Relaxed structures: In3GaBAs5

In In3GaBAs5, every As atom was replaced by N, P or Sb. Each began in the structure of In3GaBAs5, and the atoms and the lattice relaxed within its symmetry.

In3GaBAs5 (R3m), unstable to distortion according to a learned potential, relaxed in PBEsol (VASP):
{"group": "R3m", "cell": {"a": 4.07, "c": 50.535}, "sites": [["As", "3a", 0, 0, 0.0077], ["As", "3a", 0, 0, 0.1969], ["As", "3a", 0, 0, 0.4051], ["As", "3a", 0, 0, 0.6024], ["As", "3a", 0, 0, 0.7909], ["B", "3a", 0, 0, 0.4458], ["Ga", "3a", 0, 0, 0.0559], ["In", "3a", 0, 0, 0.2484], ["In", "3a", 0, 0, 0.6539], ["In", "3a", 0, 0, 0.843]]}

In3GaBN5 (R3m), unstable to distortion according to a learned potential, relaxed in r2SCAN (VASP):
{"group": "R3m", "cell": {"a": 3.307, "c": 40.803}, "sites": [["B", "3a", 0, 0, 0.5577], ["Ga", "3a", 0, 0, 0.9427], ["In", "3a", 0, 0, 0.159], ["In", "3a", 0, 0, 0.3445], ["In", "3a", 0, 0, 0.7517], ["N", "3a", 0, 0, 0.2116], ["N", "3a", 0, 0, 0.3963], ["N", "3a", 0, 0, 0.5937], ["N", "3a", 0, 0, 0.8035], ["N", "3a", 0, 0, 0.9892]]}

In3GaBN5 (R3m), unstable to distortion according to a learned potential, relaxed in PBEsol (VASP):
{"group": "R3m", "cell": {"a": 3.291, "c": 40.769}, "sites": [["B", "3a", 0, 0, 0.5574], ["Ga", "3a", 0, 0, 0.9427], ["In", "3a", 0, 0, 0.1591], ["In", "3a", 0, 0, 0.3446], ["In", "3a", 0, 0, 0.7518], ["N", "3a", 0, 0, 0.2118], ["N", "3a", 0, 0, 0.3963], ["N", "3a", 0, 0, 0.5936], ["N", "3a", 0, 0, 0.8035], ["N", "3a", 0, 0, 0.9891]]}

In3GaBP5 (R3m), unstable to distortion according to a learned potential, relaxed in PBEsol (VASP):
{"group": "R3m", "cell": {"a": 3.912, "c": 48.672}, "sites": [["B", "3a", 0, 0, 0.5546], ["Ga", "3a", 0, 0, 0.9438], ["In", "3a", 0, 0, 0.1575], ["In", "3a", 0, 0, 0.3459], ["In", "3a", 0, 0, 0.7517], ["P", "3a", 0, 0, 0.2095], ["P", "3a", 0, 0, 0.3974], ["P", "3a", 0, 0, 0.5946], ["P", "3a", 0, 0, 0.8032], ["P", "3a", 0, 0, 0.9918]]}

In3GaBSb5 (R3m), relaxed in PBEsol (VASP):
{"group": "R3m", "cell": {"a": 4.373, "c": 54.31}, "sites": [["B", "3a", 0, 0, 0.5532], ["Ga", "3a", 0, 0, 0.9443], ["In", "3a", 0, 0, 0.1568], ["In", "3a", 0, 0, 0.3465], ["In", "3a", 0, 0, 0.7516], ["Sb", "3a", 0, 0, 0.2086], ["Sb", "3a", 0, 0, 0.3979], ["Sb", "3a", 0, 0, 0.5952], ["Sb", "3a", 0, 0, 0.803], ["Sb", "3a", 0, 0, 0.9929]]}

In3GaBP5 (R3m), held on the lattice of In3GaBAs5, relaxed in r2SCAN (VASP):
{"group": "R3m", "cell": {"a": 4.09, "c": 50.617}, "sites": [["B", "3a", 0, 0, 0.5557], ["Ga", "3a", 0, 0, 0.9442], ["In", "3a", 0, 0, 0.1565], ["In", "3a", 0, 0, 0.3455], ["In", "3a", 0, 0, 0.751], ["P", "3a", 0, 0, 0.2091], ["P", "3a", 0, 0, 0.3977], ["P", "3a", 0, 0, 0.5948], ["P", "3a", 0, 0, 0.8032], ["P", "3a", 0, 0, 0.9923]]}

In3GaBP5 (R3m), held on the lattice of In3GaBAs5, relaxed in PBEsol (VASP):
{"group": "R3m", "cell": {"a": 4.07, "c": 50.535}, "sites": [["B", "3a", 0, 0, 0.5554], ["Ga", "3a", 0, 0, 0.944], ["In", "3a", 0, 0, 0.1568], ["In", "3a", 0, 0, 0.3456], ["In", "3a", 0, 0, 0.7512], ["P", "3a", 0, 0, 0.2093], ["P", "3a", 0, 0, 0.3977], ["P", "3a", 0, 0, 0.5946], ["P", "3a", 0, 0, 0.8032], ["P", "3a", 0, 0, 0.9922]]}
